Computed properties of Hf2RuPdAs2 (I-42d)

This crystal was modelled from Hf2RuPdBi2 (I-42d) by replacing Bi by As.

How was it computed?
We optimised the atoms and lattice with plane-wave HSE06 in VASP, keeping the symmetry. We then ran G0W0@r2SCAN (VASP) on the result. For comparison we relaxed it with r2SCAN (VASP).

Computing times, on virtual CPUs of a shared Intel Xeon server
Method | k-points | One run
HSE06 (VASP) | 3×3×3 | not given
r2SCAN (VASP) | 5×5×5 | not given
GLLB-SC (GPAW) | 5×5×5 | 4.8 min on 2 CPUs
HSE03 (VASP) | 3×3×3 | not given
G0W0@r2SCAN (VASP) | 3×3×3 | not given
evGW0@PBEsol (VASP) | 3×3×3 | not given
One run is the wall time to compute the 12-atom cell from scratch, at fixed geometry with those k-points, plus any analysis of its bands, orbitals and charges, which differs between methods. Semilocal runs correct the energies, forces and stresses of HSE06 (VASP) for a coarse k-mesh, and a single run's time leaves them out.

The G0W0@r2SCAN gap is rough, as its basis and k-mesh aren't fully converged. The HSE06 k-mesh is coarse, which can put its gap about 0.05 eV off.

What does the calculation predict?
Property | HSE06 | G0W0@r2SCAN | r2SCAN
Band gap (eV) | 0.94 | 0.72 | 0.49
Formation energy (eV/atom) | −0.969 | n/a | −0.847
Volume per atom (Å³) | 18.40 | n/a | 18.63
Harmonic-mean electron mass (m_e) | n/a | n/a | 0.177
Harmonic-mean hole mass (m_e) | n/a | n/a | 0.29

In HSE06 the gap is direct; the valence edge is mainly Hf d; the conduction edge is mainly As s and Hf s. The self-consistent evGW0@PBEsol in the program VASP gives a band gap of 0.48 eV. LDA in the program GPAW disagrees on the band gap, giving 0.18 eV.

What is known of its stability?
At 0 K, the machine-learned potential PET-MAD-S 1.6 finds no imaginary vibration at the zone centre.

Where are the atoms?
The crystal is tetragonal (I-42d). Its primitive cell in POSCAR format:
Hf2RuPdAs2
1.0
-3.0287 3.0287 6.0179
3.0287 -3.0287 6.0179
3.0287 3.0287 -6.0179
Ru Pd Hf As
2 2 4 4
Direct
0.75 0.25 0.5
0 0 0
0.25 0.75 0.5
0.5 0.5 0
0.6299 0.625 0.5049
0.375 0.8799 0.0049
0.1201 0.125 0.4951
0.875 0.3701 0.9951
0.116 0.625 0.991
0.375 0.366 0.491
0.634 0.125 0.009
0.875 0.884 0.509